Relaxed structures: CdO

A uniaxial stress strained CdO along [11-20]. Positive strain is tensile. The atoms and the rest of the lattice relaxed, so that the only stress is the imposed one.

CdO (P63mc), relaxed in PBEsol (Quantum ESPRESSO):
{"group": "P6_3mc", "cell": {"a": 3.635, "c": 5.669}, "sites": [["Cd", "2b", "1/3", "2/3", 0.9949], ["O", "2b", "1/3", "2/3", 0.3854]]}

CdO (P63mc), relaxed in AM05 (SIESTA):
{"group": "P6_3mc", "cell": {"a": 3.656, "c": 5.66}, "sites": [["Cd", "2b", "1/3", "2/3", 0.9938], ["O", "2b", "1/3", "2/3", 0.3865]]}

CdO (P63mc), -2% uniaxial strain along [11-20], relaxed in PBEsol (Quantum ESPRESSO):
{"group": "Cmc2_1", "cell": {"a": 3.562, "b": 6.351, "c": 5.723}, "sites": [["Cd", "4a", 0, 0.3355, 0.5027], ["O", "4a", 0, 0.3363, 0.117]]}

CdO (P63mc), -2% uniaxial strain along [11-20], relaxed in LDA (GPAW):
{"group": "Cmc2_1", "cell": {"a": 3.508, "b": 6.253, "c": 5.618}, "sites": [["Cd", "4a", 0, 0.3356, 0.5032], ["O", "4a", 0, 0.3363, 0.1165]]}

CdO (P63mc), -2% uniaxial strain along [11-20], relaxed in AM05 (SIESTA):
{"group": "Cmc2_1", "cell": {"a": 3.582, "b": 6.374, "c": 5.729}, "sites": [["Cd", "4a", 0, 0.335, 0.5032], ["O", "4a", 0, 0.3364, 0.1165]]}

CdO (P63mc), -1% uniaxial strain along [11-20], relaxed in PBEsol (Quantum ESPRESSO):
{"group": "Cmc2_1", "cell": {"a": 3.598, "b": 6.323, "c": 5.698}, "sites": [["Cd", "4a", 0, 0.3344, 0.5038], ["O", "4a", 0, 0.3349, 0.1159]]}

CdO (P63mc), -1% uniaxial strain along [11-20], relaxed in LDA (GPAW):
{"group": "Cmc2_1", "cell": {"a": 3.543, "b": 6.226, "c": 5.591}, "sites": [["Cd", "4a", 0, 0.3345, 0.5044], ["O", "4a", 0, 0.3348, 0.1152]]}

CdO (P63mc), -1% uniaxial strain along [11-20], relaxed in AM05 (SIESTA):
{"group": "Cmc2_1", "cell": {"a": 3.619, "b": 6.354, "c": 5.694}, "sites": [["Cd", "4a", 0, 0.3341, 0.5047], ["O", "4a", 0, 0.3349, 0.115]]}

CdO (P63mc), +1% uniaxial strain along [11-20], relaxed in PBEsol (Quantum ESPRESSO):
{"group": "Cmc2_1", "cell": {"a": 3.671, "b": 6.269, "c": 5.639}, "sites": [["Cd", "4a", 0, 0.3322, 0.0064], ["O", "4a", 0, 0.3318, 0.6133]]}

CdO (P63mc), +1% uniaxial strain along [11-20], relaxed in LDA (GPAW):
{"group": "Cmc2_1", "cell": {"a": 3.615, "b": 6.174, "c": 5.529}, "sites": [["Cd", "4a", 0, 0.3322, 0.0073], ["O", "4a", 0, 0.3318, 0.6124]]}

CdO (P63mc), +1% uniaxial strain along [11-20], relaxed in AM05 (SIESTA):
{"group": "Cmc2_1", "cell": {"a": 3.692, "b": 6.32, "c": 5.611}, "sites": [["Cd", "4a", 0, 0.3324, 0.0084], ["O", "4a", 0, 0.3321, 0.6113]]}

CdO (P63mc), +2% uniaxial strain along [11-20], relaxed in PBEsol (Quantum ESPRESSO):
{"group": "Cmc2_1", "cell": {"a": 3.708, "b": 6.244, "c": 5.604}, "sites": [["Cd", "4a", 0, 0.3312, 0.008], ["O", "4a", 0, 0.3302, 0.6117]]}

CdO (P63mc), +2% uniaxial strain along [11-20], relaxed in LDA (GPAW):
{"group": "Cmc2_1", "cell": {"a": 3.651, "b": 6.153, "c": 5.488}, "sites": [["Cd", "4a", 0, 0.331, 0.0092], ["O", "4a", 0, 0.3303, 0.6105]]}

CdO (P63mc), +2% uniaxial strain along [11-20], relaxed in r2SCAN (VASP):
{"group": "Cmc2_1", "cell": {"a": 3.74, "b": 6.312, "c": 5.573}, "sites": [["Cd", "4a", 0, 0.3312, 0.0107], ["O", "4a", 0, 0.3306, 0.609]]}

CdO (P63mc), +2% uniaxial strain along [11-20], relaxed in AM05 (SIESTA):
{"group": "Cmc2_1", "cell": {"a": 3.729, "b": 6.301, "c": 5.571}, "sites": [["Cd", "4a", 0, 0.3316, 0.0102], ["O", "4a", 0, 0.3305, 0.6095]]}

CdO (P63mc), +2% uniaxial strain along [11-20], other dimensions held, relaxed in PBEsol (Quantum ESPRESSO):
{"group": "Cmc2_1", "cell": {"a": 3.708, "b": 6.296, "c": 5.67}, "sites": [["Cd", "4a", 0, 0.3319, 0.0064], ["O", "4a", 0, 0.3312, 0.6133]]}

CdO (P63mc), +2% uniaxial strain along [11-20], other dimensions held, relaxed in LDA (GPAW):
{"group": "Cmc2_1", "cell": {"a": 3.651, "b": 6.199, "c": 5.562}, "sites": [["Cd", "4a", 0, 0.3318, 0.0072], ["O", "4a", 0, 0.3312, 0.6125]]}

CdO (P63mc), +2% uniaxial strain along [11-20], other dimensions held, relaxed in AM05 (SIESTA):
{"group": "Cmc2_1", "cell": {"a": 3.729, "b": 6.332, "c": 5.661}, "sites": [["Cd", "4a", 0, 0.332, 0.0075], ["O", "4a", 0, 0.3311, 0.6122]]}
